Relaxed structures: CsKAgInCl6

The K and Cs atoms of CsKAgInCl6 were arranged in different patterns on the sites that they share. All patterns used one cell of 20 atoms with 4 of these sites, and the atoms and the lattice relaxed.

CsKAgInCl6 (I-4m2), relaxed in PBEsol (VASP):
{"group": "I-4m2", "cell": {"a": 7.302, "c": 10.321}, "sites": [["Ag", "2b", 0, 0, 0.5], ["Cl", "4e", 0, 0, 0.2445], ["Cl", "8g", 0.2444, 0.2444, 0], ["Cs", "2d", 0, 0.5, 0.75], ["In", "2a", 0, 0, 0], ["K", "2c", 0, 0.5, 0.25]]}
